Relaxed structures: Pb3SnSSe3

Films of Pb3SnSSe3 with (010) faces were cut to different thicknesses. Each has the bulk's composition, and bare surfaces. Indices refer to the conventional cell of the ordered crystal (Cm). The in-plane lattice was held at the bulk's, and all atoms relaxed.

Pb3SnSSe3 (Cm), relaxed in HSE06:
{"group": "Cm", "cell": {"a": 14.338, "b": 4.303, "c": 7.476, "beta": 99.44}, "sites": [["Pb", "2a", 0.001, 0, 0.008], ["Pb", "2a", 0.0051, 0.5, 0.5077], ["Pb", "2a", 0.2554, 0.5, 0.2519], ["S", "2a", 0.3658, 0, 0.1034], ["Se", "2a", 0.1212, 0.5, 0.8676], ["Se", "2a", 0.1232, 0, 0.3675], ["Se", "2a", 0.3693, 0.5, 0.6234], ["Sn", "2a", 0.259, 0, 0.7703]]}

Pb3SnSSe3 (Cm), relaxed in PBEsol (doubtful: it relaxed to a cell whose proportions differ from the given one's by over 8%):
{"group": "Cm", "cell": {"a": 14.097, "b": 4.248, "c": 7.363, "beta": 100.04}, "sites": [["Pb", "2a", 0.2547, 0.5, 0.2443], ["Pb", "2a", 0.4979, 0, 0.4935], ["Pb", "2a", 0.4989, 0.5, 0.0056], ["S", "2a", 0.3726, 0, 0.1171], ["Se", "2a", 0.1239, 0.5, 0.8699], ["Se", "2a", 0.1286, 0, 0.3816], ["Se", "2a", 0.371, 0.5, 0.63], ["Sn", "2a", 0.2522, 0, 0.758]]}

Pb3SnSSe3 (started in Cm), relaxed in r2SCAN:
8
Lattice="7.173 -2.1531 0.0401 7.1731 2.1537 0.0404 -1.263 0.0004 7.3728" pbc="T T T"
Se 5.265 0 1.009
Sn 10.341 0 1.753
Se 1.402 0 2.785
Pb 6.483 0 3.674
Se 11.78 0.001 4.733
Pb 2.564 0 5.533
S 7.963 0.001 6.66
Pb 13.076 0.001 7.393

The (010) surface of Pb3SnSSe3 (Cm), 4.2 Å film, relaxed in HSE06:
16
Lattice="7.4787 0.0281 0 -2.444 14.1497 0 0 0 15.127" pbc="T T F"
Pb 6.214 6.98 6.401
Pb 3.691 10.67 6.446
Pb 3.707 0.026 6.639
Sn 1.031 3.341 6.646
Se 3.849 5.366 6.746
Se 1.316 8.971 6.702
Se -1.079 12.42 6.821
S 6.367 1.873 7.165
S 5.144 8.948 7.962
Se 0.143 5.345 8.306
Se 2.539 1.896 8.426
Se 2.628 12.441 8.382
Pb 2.487 7.102 8.489
Sn -0.189 10.418 8.482
Pb 4.914 3.597 8.681
Pb 4.994 14.056 8.726

The (010) surface of Pb3SnSSe3 (Cm), 4.2 Å film, relaxed in PBEsol:
16
Lattice="7.3597 0.0016 0 -2.4544 13.8882 0 0 0 15.127" pbc="T T F"
Pb 6.124 6.823 6.441
Pb 3.656 10.473 6.415
Se 1.203 8.748 6.591
Pb 3.724 0.113 6.673
Sn 1.105 3.35 6.721
Se -1.156 12.178 6.722
Se 3.679 5.162 6.754
S 6.193 1.768 7.137
S 4.966 8.713 7.992
Se 0.071 5.234 8.405
Sn -0.122 10.294 8.407
Se 2.452 12.106 8.373
Se 2.43 1.804 8.537
Pb 2.496 7.057 8.454
Pb 4.883 3.529 8.713
Pb 4.897 13.767 8.687

The (010) surface of Pb3SnSSe3 (Cm), 4.2 Å film, relaxed in r2SCAN:
16
Lattice="7.4625 0.0334 0 -2.4287 14.1726 0 0 0 15.127" pbc="T T F"
Pb 6.211 6.994 6.381
Pb 3.686 10.696 6.429
Pb 3.706 0.028 6.62
Sn 1.021 3.344 6.628
Se 1.321 8.99 6.721
Se 3.848 5.38 6.751
Se -1.066 12.442 6.831
S 6.35 1.879 7.176
S 5.136 8.965 7.951
Se 0.149 5.355 8.297
Se 2.536 1.903 8.407
Se 2.634 12.466 8.377
Pb 2.493 7.115 8.508
Sn -0.191 10.433 8.5
Pb 4.901 3.611 8.698
Pb 4.998 14.082 8.746

The (010) surface of Pb3SnSSe3 (Cm), 6.4 Å film, relaxed in HSE06:
24
Lattice="7.4787 0.0281 0 -2.444 14.1497 0 0 0 17.251" pbc="T T F"
Se 3.954 5.471 6.51
Sn 0.916 3.303 6.597
Pb 6.087 7.002 6.617
Se 1.428 9.067 6.587
Pb 3.678 10.426 6.643
Se -1.001 12.482 6.572
Pb 1.077 14.067 6.573
S 6.45 1.958 6.68
Se 2.455 1.838 8.626
Pb 4.96 3.611 8.627
Se 0.075 5.271 8.625
Pb 2.568 7.077 8.625
S 5.079 8.845 8.624
Sn 0.096 10.624 8.626
Se 2.528 12.394 8.625
Pb 5.016 14.174 8.629
S 6.451 1.961 10.575
Pb 6.087 7.005 10.631
Pb 3.679 10.426 10.607
Sn 0.919 3.305 10.654
Se 3.955 5.474 10.742
Se 1.431 9.067 10.665
Se -0.998 12.482 10.683
Pb 1.078 14.068 10.679

The (010) surface of Pb3SnSSe3 (Cm), 6.4 Å film, relaxed in PBEsol:
24
Lattice="7.3597 0.0016 0 -2.4544 13.8882 0 0 0 17.251" pbc="T T F"
Se 3.829 5.317 6.519
Sn 0.921 3.263 6.601
Pb 5.985 6.866 6.615
Se 1.339 8.874 6.612
Se -1.034 12.203 6.606
Pb 1.043 13.844 6.59
S 6.315 1.869 6.688
Pb 3.623 10.234 6.66
Se 2.401 1.812 8.628
Pb 4.868 3.513 8.626
Se 0.058 5.184 8.625
Pb 2.503 6.931 8.625
S 5.008 8.673 8.624
Sn 0.033 10.412 8.626
Se 2.433 12.162 8.625
Pb 4.869 13.881 8.628
S 6.315 1.871 10.566
Pb 5.985 6.867 10.634
Se 1.34 8.873 10.638
Pb 3.624 10.233 10.589
Se -1.032 12.201 10.647
Sn 0.921 3.266 10.652
Se 3.829 5.319 10.732
Pb 1.044 13.842 10.663

The (010) surface of Pb3SnSSe3 (Cm), 6.4 Å film, relaxed in r2SCAN:
24
Lattice="7.4625 0.0334 0 -2.4287 14.1726 0 0 0 17.251" pbc="T T F"
Se 3.943 5.488 6.506
Sn 0.916 3.304 6.584
Pb 6.094 7.016 6.608
Se 1.424 9.093 6.592
Pb 3.694 10.445 6.637
Se -0.991 12.505 6.576
Pb 1.094 14.104 6.568
S 6.422 1.964 6.679
Se 2.446 1.847 8.626
Pb 4.936 3.618 8.627
Se 0.089 5.267 8.625
Pb 2.559 7.085 8.625
S 5.097 8.861 8.623
Sn 0.092 10.642 8.626
Se 2.535 12.417 8.625
Pb 4.999 14.196 8.628
S 6.423 1.967 10.576
Pb 6.095 7.018 10.64
Pb 3.695 10.445 10.612
Sn 0.918 3.306 10.668
Se 3.945 5.491 10.746
Se 1.427 9.093 10.66
Se -0.989 12.505 10.68
Pb 1.095 14.105 10.684

The (010) surface of Pb3SnSSe3 (Cm), 8.5 Å film, relaxed in HSE06:
32
Lattice="7.4787 0.0281 0 -2.444 14.1497 0 0 0 19.375" pbc="T T F"
Pb 6.151 7.031 6.344
Pb 3.698 10.58 6.419
Pb 1.224 14.113 6.432
Sn 0.991 3.334 6.472
Se 3.853 5.364 6.547
Se 1.313 8.977 6.539
Se -1.102 12.424 6.59
S 6.381 1.872 6.82
S 5.136 8.939 8.063
Se 2.542 1.841 8.235
Se 0.108 5.346 8.193
Sn -0.092 10.518 8.321
Se 2.594 12.45 8.283
Pb 2.518 7.08 8.365
Pb 4.954 3.58 8.464
Pb 5.033 14.142 8.512
Pb 6.257 7.068 10.864
Pb 3.732 10.657 10.912
Pb 1.298 14.155 11.011
Sn 1.132 3.444 11.055
Se 3.819 5.378 11.092
Se 1.323 8.917 11.141
Se -1.112 12.422 11.182
S 6.36 1.867 11.313
S 5.163 8.949 12.556
Se 2.538 1.904 12.836
Se 0.123 5.351 12.786
Se 2.634 12.441 12.829
Pb 2.443 7.037 12.944
Sn -0.236 10.405 12.904
Pb 4.919 3.507 12.956
Pb 4.929 14.106 13.032

The (010) surface of Pb3SnSSe3 (Cm), 8.5 Å film, relaxed in PBEsol:
32
Lattice="7.3597 0.0016 0 -2.4544 13.8882 0 0 0 19.375" pbc="T T F"
Pb 3.643 0.03 6.54
Pb 6.053 6.887 6.492
Pb 3.657 10.365 6.53
Sn 1.038 3.315 6.596
Se 3.722 5.177 6.571
Se 1.225 8.773 6.554
Se -1.164 12.192 6.605
S 6.229 1.788 6.793
S 4.988 8.713 8.251
Se 2.452 1.789 8.426
Se 0.08 5.216 8.365
Pb 2.504 6.969 8.406
Sn -0.069 10.373 8.377
Se 2.436 12.164 8.383
Pb 4.908 3.479 8.514
Pb 4.885 13.878 8.543
Pb 6.114 6.935 10.833
Se 1.227 8.735 10.949
Pb 3.682 10.424 10.861
Pb 3.733 0.025 10.97
Sn 1.16 3.43 10.999
Se 3.666 5.222 10.992
Se -1.146 12.162 11.011
S 6.218 1.771 11.124
S 5.004 8.734 12.583
Se 2.455 1.83 12.821
Pb 4.885 3.423 12.845
Se 0.066 5.25 12.771
Pb 2.417 6.975 12.835
Sn -0.188 10.259 12.78
Se 2.498 12.123 12.804
Pb 4.827 13.833 12.884

The (010) surface of Pb3SnSSe3 (Cm), 8.5 Å film, relaxed in r2SCAN:
32
Lattice="7.4625 0.0334 0 -2.4287 14.1726 0 0 0 19.375" pbc="T T F"
Pb 6.137 7.049 6.328
Sn 0.983 3.332 6.449
Pb 3.697 10.602 6.407
Pb 1.235 14.135 6.409
Se 3.851 5.376 6.574
Se 1.317 8.998 6.561
Se -1.091 12.45 6.615
S 6.364 1.874 6.84
S 5.131 8.96 8.069
Se 2.545 1.847 8.213
Se 0.115 5.355 8.173
Sn -0.091 10.536 8.341
Se 2.602 12.479 8.276
Pb 2.515 7.094 8.396
Pb 4.947 3.582 8.499
Pb 5.033 14.174 8.549
Pb 6.249 7.088 10.826
Pb 3.734 10.67 10.876
Sn 1.125 3.451 11.036
Pb 1.302 14.181 10.98
Se 3.819 5.395 11.1
Se 1.333 8.934 11.163
Se -1.097 12.443 11.203
S 6.347 1.876 11.306
S 5.153 8.962 12.536
Se 2.533 1.913 12.815
Se 0.125 5.366 12.761
Se 2.639 12.465 12.801
Sn -0.232 10.417 12.926
Pb 4.913 3.517 12.969
Pb 2.451 7.05 12.968
Pb 4.924 14.136 13.048

The (010) surface of Pb3SnSSe3 (Cm), 10.6 Å film, relaxed in HSE06:
40
Lattice="7.4787 0.0281 0 -2.444 14.1497 0 0 0 21.499" pbc="T T F"
Se 3.906 5.405 6.492
Se 1.347 9.021 6.526
Pb 1.114 14.028 6.535
Sn 0.924 3.34 6.577
Pb 6.104 7 6.572
Pb 3.67 10.468 6.588
Se -1.076 12.432 6.556
S 6.407 1.938 6.686
Se 2.477 1.815 8.432
S 5.072 8.874 8.42
Sn 0.027 10.579 8.436
Pb 7.458 0.032 8.542
Pb 4.964 3.587 8.495
Se 0.071 5.298 8.524
Pb 2.561 7.098 8.471
Se 2.539 12.371 8.501
Sn 1.037 3.41 10.749
Pb 6.171 7.076 10.75
Pb 3.72 10.481 10.749
Pb 1.157 14.095 10.749
S 6.525 2 10.751
Se 3.953 5.501 10.75
Se 1.461 9.006 10.75
Se -1.023 12.531 10.75
Pb 7.46 0.034 12.959
Pb 4.966 3.588 13.006
Se 0.073 5.3 12.975
Pb 2.562 7.1 13.029
Se 2.541 12.373 12.997
Se 2.479 1.816 13.066
S 5.074 8.876 13.079
Sn 0.028 10.581 13.064
S 6.41 1.94 14.815
Sn 0.927 3.342 14.922
Pb 6.106 7.002 14.927
Pb 3.672 10.47 14.911
Se -1.073 12.433 14.945
Se 3.909 5.408 15.008
Se 1.35 9.023 14.974
Pb 1.116 14.029 14.963

The (010) surface of Pb3SnSSe3 (Cm), 10.6 Å film, relaxed in PBEsol:
40
Lattice="7.3597 0.0016 0 -2.4544 13.8882 0 0 0 21.499" pbc="T T F"
Se 3.78 5.258 6.531
Sn 0.937 3.303 6.625
Pb 5.998 6.869 6.61
Se 1.274 8.821 6.561
Pb 3.616 10.27 6.622
Se -1.112 12.191 6.601
Pb 1.086 13.811 6.593
S 6.287 1.837 6.72
Se 2.423 1.793 8.52
Pb 4.884 3.488 8.547
Pb 2.495 6.962 8.508
S 4.979 8.698 8.491
Sn -0.02 10.377 8.499
Se 2.451 12.121 8.544
Pb 7.327 0.001 8.591
Se 0.054 5.212 8.569
Pb 6.046 6.945 10.75
Pb 3.654 10.291 10.749
Pb 1.144 13.847 10.75
S 6.36 1.903 10.75
Sn 1.044 3.364 10.75
Se 3.801 5.322 10.75
Se 1.338 8.817 10.75
Se -1.049 12.219 10.75
Pb 7.328 0.002 12.91
Se 0.055 5.213 12.93
Se 2.425 1.793 12.98
Pb 4.885 3.489 12.953
Pb 2.496 6.962 12.992
S 4.98 8.699 13.008
Sn -0.019 10.378 13.001
Se 2.452 12.122 12.955
S 6.288 1.838 14.781
Sn 0.939 3.304 14.874
Pb 5.999 6.871 14.89
Se 1.275 8.822 14.939
Pb 3.618 10.271 14.877
Se -1.11 12.192 14.899
Pb 1.088 13.811 14.907
Se 3.782 5.259 14.969

The (010) surface of Pb3SnSSe3 (Cm), 10.6 Å film, relaxed in r2SCAN:
40
Lattice="7.4625 0.0334 0 -2.4287 14.1726 0 0 0 21.499" pbc="T T F"
Se 3.896 5.42 6.49
Se 1.345 9.041 6.529
Pb 1.132 14.06 6.525
Sn 0.917 3.341 6.562
Pb 6.106 7.014 6.559
Pb 3.682 10.489 6.574
Se -1.069 12.457 6.559
S 6.379 1.939 6.689
Se 2.471 1.822 8.427
S 5.081 8.893 8.42
Sn 0.026 10.594 8.441
Pb 4.941 3.594 8.503
Se 0.082 5.3 8.522
Pb 2.553 7.109 8.471
Se 2.547 12.391 8.497
Pb 5.003 14.203 8.548
Pb 6.175 7.102 10.75
Pb 3.735 10.505 10.749
Pb 1.184 14.129 10.749
S 6.501 2.016 10.751
Sn 1.042 3.417 10.75
Se 3.945 5.52 10.75
Se 1.459 9.03 10.75
Se -1.005 12.554 10.75
Pb 4.944 3.595 12.998
Se 0.084 5.302 12.978
Pb 2.556 7.11 13.028
Se 2.55 12.393 13
Pb 5.005 14.204 12.953
Se 2.474 1.823 13.071
S 5.084 8.895 13.078
Sn 0.028 10.596 13.059
S 6.383 1.941 14.813
Sn 0.92 3.343 14.937
Pb 6.109 7.016 14.94
Pb 3.684 10.491 14.924
Se -1.065 12.458 14.941
Se 3.899 5.423 15.012
Se 1.348 9.043 14.971
Pb 1.135 14.061 14.974
